Relaxed structures from a DFT study of C on In's site in InAs (F-43m)

They can include metastable forms and reference structures, such as a clean host or a free molecule. Learned potentials proposed many of the starting structures, and made any amorphous part.

A periodic cell (As27CIn26, net moment 1 μB), relaxed in DD-RSH-CAM:
54
Lattice="9.1235 0 -9.1235 0 9.1235 -9.1235 9.1235 9.1235 0" pbc="T T T"
In 15.277 15.283 -18.222
As 10.332 10.366 -17.045
As 16.986 17.028 -16.977
As 13.675 13.665 -16.75
In 9.106 6.162 -15.269
In 15.266 18.236 -15.26
In 15.199 12.179 -15.184
In 12.182 15.188 -15.191
As 10.634 7.611 -13.681
As 7.594 10.639 -13.673
As 13.688 10.612 -13.681
As 10.627 13.665 -13.694
As 16.753 13.674 -13.665
As 13.69 16.731 -13.681
In 12.178 6.106 -12.165
In 12.19 12.18 -12.168
In 15.202 15.192 -12.164
In 9.129 9.136 -12.147
In 9.154 15.281 -12.091
In 12.112 18.233 -12.102
As 4.577 10.637 -10.654
As 10.645 4.588 -10.64
As 7.601 7.603 -10.647
As 13.689 7.614 -10.626
As 10.654 10.657 -10.644
As 7.619 13.7 -10.629
As 13.704 13.674 -10.609
As 10.398 17.028 -10.377
As 17.045 10.377 -10.319
In 6.161 2.969 -9.077
In 9.129 6.11 -9.114
In 2.978 6.164 -9.134
In 6.101 9.134 -9.118
In 12.155 9.134 -9.116
In 9.127 12.161 -9.117
C 9.117 18.217 -9.13
As 7.607 4.587 -7.596
As 4.569 7.611 -7.608
As 10.658 7.6 -7.587
As 13.676 10.64 -7.585
As 7.602 10.654 -7.591
As 10.635 13.702 -7.609
In 9.089 2.965 -6.156
In 2.959 9.114 -6.165
In 3.038 3.068 -6.081
In 6.083 6.106 -6.064
In 9.131 9.133 -6.088
As 4.564 4.572 -4.557
As 7.623 7.612 -4.552
As 10.66 10.639 -4.564
In 0.039 2.969 -2.961
In 6.094 3.067 -3.032
In 6.175 9.123 -2.946
In 2.969 2.965 -0.043

A periodic cell (As27CIn26, charge -1), relaxed in DD-RSH-CAM:
54
Lattice="9.1235 0 -9.1235 0 9.1235 -9.1235 9.1235 9.1235 0" pbc="T T T"
In 15.291 15.304 -18.16
As 10.324 10.384 -17.051
As 16.968 17.038 -16.939
As 13.662 13.649 -16.76
In 12.064 9.135 -15.309
In 18.176 15.297 -15.271
In 15.189 12.18 -15.178
In 12.18 15.169 -15.193
In 15.259 18.173 -15.25
As 10.63 7.612 -13.695
As 7.578 10.642 -13.685
As 13.686 10.593 -13.685
As 10.616 13.65 -13.707
As 16.763 13.656 -13.654
As 13.695 16.704 -13.678
In 12.183 6.128 -12.158
In 9.127 9.148 -12.161
In 12.197 12.18 -12.179
In 15.21 15.174 -12.162
In 6.109 12.205 -12.14
In 9.217 15.302 -12.077
In 12.123 18.165 -12.108
In 15.322 9.159 -12.046
As 4.565 10.64 -10.672
As 10.651 4.59 -10.645
As 7.6 7.61 -10.648
As 13.714 7.622 -10.612
As 10.656 10.665 -10.639
As 7.627 13.743 -10.622
As 13.719 13.658 -10.605
As 10.434 17.037 -10.395
As 17.055 10.406 -10.303
In 12.101 15.298 -9.194
In 6.171 2.965 -9.098
In 9.132 6.109 -9.113
In 6.087 9.148 -9.121
In 12.177 9.15 -9.104
In 9.134 12.192 -9.111
C 9.116 18.236 -9.125
As 7.603 4.591 -7.59
As 4.556 7.611 -7.615
As 10.663 7.609 -7.581
As 13.699 10.649 -7.563
As 7.609 10.663 -7.59
As 10.642 13.741 -7.604
In 9.103 2.955 -6.165
In 3.035 3.081 -6.08
In 6.091 6.129 -6.059
In 9.141 9.149 -6.065
As 4.572 4.588 -4.549
As 7.635 7.621 -4.526
As 10.681 10.646 -4.538
In 0.017 2.961 -2.947
In 2.959 2.954 -0.029

A periodic cell (As27CIn26, charge -3), relaxed in DD-RSH-CAM:
54
Lattice="9.1235 0 -9.1235 0 9.1235 -9.1235 9.1235 9.1235 0" pbc="T T T"
In 15.22 15.206 -18.225
In 12.128 12.124 -18.089
As 16.883 16.945 -17.157
As 10.424 10.515 -16.964
As 13.703 13.689 -16.675
In 18.175 15.355 -15.352
In 12.081 9.319 -15.309
In 9.299 12.134 -15.259
In 15.331 18.151 -15.324
In 15.248 12.209 -15.131
In 12.246 15.242 -15.128
As 10.645 7.657 -13.765
As 7.622 10.673 -13.765
As 13.709 10.644 -13.663
As 10.697 13.7 -13.666
As 16.847 13.681 -13.629
As 13.766 16.787 -13.634
In 12.102 6.098 -12.202
In 9.113 9.148 -12.21
In 15.231 15.17 -12.164
In 15.241 9.121 -12.122
In 12.241 12.213 -12.131
In 9.195 15.243 -12.109
In 12.051 18.081 -12.007
As 13.662 7.569 -10.662
As 10.652 10.655 -10.659
As 7.564 13.675 -10.7
As 10.675 4.537 -10.61
As 7.618 7.621 -10.636
As 4.49 10.657 -10.64
As 13.759 13.689 -10.553
As 16.93 10.222 -10.394
As 10.179 16.993 -10.392
In 12.031 15.367 -9.247
In 6.215 2.906 -9.119
In 9.131 6.071 -9.111
In 6.043 9.145 -9.135
In 12.176 9.127 -9.123
In 9.098 12.185 -9.146
As 7.631 4.54 -7.566
As 4.49 7.644 -7.61
As 10.666 7.592 -7.573
As 7.595 10.649 -7.593
As 13.693 10.636 -7.576
As 10.626 13.729 -7.644
In 6.052 6.106 -6.131
In 9.122 9.126 -6.053
In 12.118 12.174 -6.105
As 4.536 4.568 -4.586
As 7.595 7.566 -4.559
As 10.684 10.605 -4.521
In 6.05 2.991 -3.077
In 0.012 2.879 -2.885
C 8.557 8.596 -0.49

A periodic cell (As27CIn26, charge -2, net moment 1 μB), relaxed in DD-RSH-CAM:
54
Lattice="9.1235 0 -9.1235 0 9.1235 -9.1235 9.1235 9.1235 0" pbc="T T T"
In 12.127 12.126 -18.093
As 16.877 16.926 -17.14
As 10.441 10.503 -16.927
As 13.718 13.708 -16.683
In 12.101 9.303 -15.28
In 18.181 15.343 -15.332
In 15.337 18.178 -15.296
In 9.283 12.138 -15.244
In 15.262 12.219 -15.137
In 12.242 15.256 -15.129
As 10.645 7.656 -13.756
As 7.632 10.677 -13.737
As 13.713 10.668 -13.658
As 10.687 13.719 -13.645
As 16.84 13.691 -13.625
As 13.766 16.788 -13.621
In 12.085 6.076 -12.209
In 9.126 9.148 -12.191
In 6.118 6.058 -12.147
In 15.226 9.123 -12.136
In 12.237 12.225 -12.112
In 12.079 18.145 -12.021
As 13.638 7.576 -10.686
As 10.658 10.663 -10.65
As 7.554 13.658 -10.692
As 10.666 4.521 -10.608
As 7.628 7.625 -10.625
As 4.512 10.666 -10.619
As 13.76 13.7 -10.545
As 10.222 16.94 -10.458
As 16.937 10.233 -10.41
In 12.051 15.351 -9.212
In 9.134 6.065 -9.11
In 6.062 9.144 -9.122
In 12.171 9.123 -9.121
In 15.327 12.029 -9.114
In 9.11 12.188 -9.137
As 7.635 4.528 -7.574
As 10.666 7.587 -7.577
As 4.499 7.651 -7.603
As 13.697 10.621 -7.577
As 7.602 10.657 -7.59
As 10.629 13.729 -7.632
In 6.039 6.08 -6.148
In 9.124 9.121 -6.066
In 12.121 12.162 -6.113
As 4.525 4.562 -4.593
As 7.562 7.576 -4.593
As 10.676 10.605 -4.534
In 6.035 2.997 -3.085
In 9.111 6.106 -3.026
In 9.132 12.013 -2.91
C 8.566 8.56 -0.528
In 6.075 6.094 -0.022
